Relaxed structures: Sc2TiNbGe2

In Sc2TiNbGe2, every Ti atom was replaced by Zr, Hf or Ta. Each began in the structure of Sc2TiNbGe2, and the atoms and the lattice relaxed within its symmetry.

Sc2TiNbGe2 (P-4m2), relaxed in LAK (VASP):
{"group": "P-4m2", "cell": {"a": 3.952, "c": 7.415}, "sites": [["Ge", "2g", 0, 0.5, 0.7347], ["Nb", "1b", 0.5, 0.5, 0], ["Sc", "2g", 0, 0.5, 0.3454], ["Ti", "1a", 0, 0, 0]]}

Sc2TiNbGe2 (P-4m2), relaxed in HSE06 (our DFT code):
{"group": "P-4m2", "cell": {"a": 3.912, "c": 7.324}, "sites": [["Ge", "2g", 0, 0.5, 0.7362], ["Nb", "1b", 0.5, 0.5, 0], ["Sc", "2g", 0, 0.5, 0.3447], ["Ti", "1a", 0, 0, 0]]}

Sc2ZrNbGe2 (P-4m2), relaxed in PBEsol (our DFT code):
{"group": "P-4m2", "cell": {"a": 3.952, "c": 7.429}, "sites": [["Ge", "2g", 0, 0.5, 0.7276], ["Nb", "1b", 0.5, 0.5, 0], ["Sc", "2g", 0, 0.5, 0.3501], ["Zr", "1a", 0, 0, 0]]}

Sc2ZrNbGe2 (P-4m2), relaxed in LAK (VASP):
{"group": "P-4m2", "cell": {"a": 4.064, "c": 7.512}, "sites": [["Ge", "2g", 0, 0.5, 0.7284], ["Nb", "1b", 0.5, 0.5, 0], ["Sc", "2g", 0, 0.5, 0.3475], ["Zr", "1a", 0, 0, 0]]}

Sc2ZrNbGe2 (P-4m2), relaxed in HSE06 (our DFT code):
{"group": "P-4m2", "cell": {"a": 4.012, "c": 7.426}, "sites": [["Ge", "2g", 0, 0.5, 0.7294], ["Nb", "1b", 0.5, 0.5, 0], ["Sc", "2g", 0, 0.5, 0.3472], ["Zr", "1a", 0, 0, 0]]}

Sc2HfNbGe2 (P-4m2), relaxed in LAK (VASP):
{"group": "P-4m2", "cell": {"a": 4.046, "c": 7.482}, "sites": [["Ge", "2g", 0, 0.5, 0.7295], ["Hf", "1a", 0, 0, 0], ["Nb", "1b", 0.5, 0.5, 0], ["Sc", "2g", 0, 0.5, 0.3465]]}

Sc2HfNbGe2 (P-4m2), relaxed in HSE06 (our DFT code):
{"group": "P-4m2", "cell": {"a": 4.004, "c": 7.407}, "sites": [["Ge", "2g", 0, 0.5, 0.7295], ["Hf", "1a", 0, 0, 0], ["Nb", "1b", 0.5, 0.5, 0], ["Sc", "2g", 0, 0.5, 0.3464]]}

Sc2TaNbGe2 (P-4m2), relaxed in LAK (VASP):
{"group": "P-4m2", "cell": {"a": 3.967, "c": 7.462}, "sites": [["Ge", "2g", 0, 0.5, 0.7341], ["Nb", "1b", 0.5, 0.5, 0], ["Sc", "2g", 0, 0.5, 0.3511], ["Ta", "1a", 0, 0, 0]]}

Sc2HfNbGe2 (P-4m2), held on the lattice of Sc2TiNbGe2, relaxed in r2SCAN (our DFT code):
{"group": "P-4m2", "cell": {"a": 3.907, "c": 7.356}, "sites": [["Ge", "2g", 0, 0.5, 0.7265], ["Hf", "1a", 0, 0, 0], ["Nb", "1b", 0.5, 0.5, 0], ["Sc", "2g", 0, 0.5, 0.3497]]}

Sc2HfNbGe2 (P-4m2), held on the lattice of Sc2TiNbGe2, relaxed in PBEsol (our DFT code):
{"group": "P-4m2", "cell": {"a": 3.86, "c": 7.32}, "sites": [["Ge", "2g", 0, 0.5, 0.7261], ["Hf", "1a", 0, 0, 0], ["Nb", "1b", 0.5, 0.5, 0], ["Sc", "2g", 0, 0.5, 0.3513]]}

Sc2HfNbGe2 (P-4m2), held on the lattice of Sc2TiNbGe2, relaxed in LAK (VASP):
{"group": "P-4m2", "cell": {"a": 3.952, "c": 7.414}, "sites": [["Ge", "2g", 0, 0.5, 0.7275], ["Hf", "1a", 0, 0, 0], ["Nb", "1b", 0.5, 0.5, 0], ["Sc", "2g", 0, 0.5, 0.3503]]}

Sc2HfNbGe2 (P-4m2), held on the lattice of Sc2TiNbGe2, relaxed in HSE06 (our DFT code):
{"group": "P-4m2", "cell": {"a": 3.912, "c": 7.323}, "sites": [["Ge", "2g", 0, 0.5, 0.7276], ["Hf", "1a", 0, 0, 0], ["Nb", "1b", 0.5, 0.5, 0], ["Sc", "2g", 0, 0.5, 0.3491]]}
